Relaxed structures: Sc2Au2CuAg

In Sc2Au2CuAg, every Ag atom was replaced by Zn or Cd. Each began in the structure of Sc2Au2CuAg, and the atoms and the lattice relaxed within its symmetry.

Sc2Au2CuAg (I4/mmm), relaxed in BEEF-vdW (VASP):
{"group": "I4/mmm", "cell": {"a": 5.004, "c": 17.603}, "sites": [["Ag", "4e", 0, 0, 0.3292], ["Au", "8g", 0, 0.5, 0.0846], ["Cu", "4e", 0, 0, 0.1683], ["Sc", "2a", 0, 0, 0], ["Sc", "2b", 0, 0, 0.5], ["Sc", "4d", 0, 0.5, 0.25]]}

Sc2Au2ZnCu (I4/mmm), relaxed in PBEsol (our DFT code):
{"group": "I4/mmm", "cell": {"a": 4.829, "c": 17.12}, "sites": [["Au", "8g", 0, 0.5, 0.0881], ["Cu", "4e", 0, 0, 0.1702], ["Sc", "2a", 0, 0, 0], ["Sc", "2b", 0, 0, 0.5], ["Sc", "4d", 0, 0.5, 0.25], ["Zn", "4e", 0, 0, 0.3344]]}

Sc2Au2ZnCu (I4/mmm), relaxed in HISS (our DFT code):
{"group": "I4/mmm", "cell": {"a": 4.881, "c": 17.303}, "sites": [["Au", "8g", 0, 0.5, 0.0876], ["Cu", "4e", 0, 0, 0.1694], ["Sc", "2a", 0, 0, 0], ["Sc", "2b", 0, 0, 0.5], ["Sc", "4d", 0, 0.5, 0.25], ["Zn", "4e", 0, 0, 0.3354]]}

Sc2Au2CdCu (I4/mmm), relaxed in PBEsol (our DFT code):
{"group": "I4/mmm", "cell": {"a": 4.932, "c": 17.355}, "sites": [["Au", "8g", 0, 0.5, 0.0851], ["Cd", "4e", 0, 0, 0.3338], ["Cu", "4e", 0, 0, 0.1675], ["Sc", "2a", 0, 0, 0], ["Sc", "2b", 0, 0, 0.5], ["Sc", "4d", 0, 0.5, 0.25]]}

Sc2Au2CdCu (I4/mmm), relaxed in BEEF-vdW (VASP):
{"group": "I4/mmm", "cell": {"a": 5.049, "c": 17.814}, "sites": [["Au", "8g", 0, 0.5, 0.0844], ["Cd", "4e", 0, 0, 0.3335], ["Cu", "4e", 0, 0, 0.169], ["Sc", "2a", 0, 0, 0], ["Sc", "2b", 0, 0, 0.5], ["Sc", "4d", 0, 0.5, 0.25]]}

Sc2Au2CdCu (I4/mmm), relaxed in r2SCAN+SOC (our DFT code):
{"group": "I4/mmm", "cell": {"a": 4.97, "c": 17.455}, "sites": [["Au", "8g", 0, 0.5, 0.085], ["Cd", "4e", 0, 0, 0.3342], ["Cu", "4e", 0, 0, 0.1675], ["Sc", "2a", 0, 0, 0], ["Sc", "2b", 0, 0, 0.5], ["Sc", "4d", 0, 0.5, 0.25]]}

Sc2Au2CdCu (I4/mmm), relaxed in HISS (our DFT code):
{"group": "I4/mmm", "cell": {"a": 4.982, "c": 17.564}, "sites": [["Au", "8g", 0, 0.5, 0.0848], ["Cd", "4e", 0, 0, 0.3349], ["Cu", "4e", 0, 0, 0.1672], ["Sc", "2a", 0, 0, 0], ["Sc", "2b", 0, 0, 0.5], ["Sc", "4d", 0, 0.5, 0.25]]}

Sc2Au2CdCu (I4/mmm), relaxed in HSE06 (our DFT code):
{"group": "I4/mmm", "cell": {"a": 4.99, "c": 17.573}, "sites": [["Au", "8g", 0, 0.5, 0.0848], ["Cd", "4e", 0, 0, 0.3347], ["Cu", "4e", 0, 0, 0.1672], ["Sc", "2a", 0, 0, 0], ["Sc", "2b", 0, 0, 0.5], ["Sc", "4d", 0, 0.5, 0.25]]}
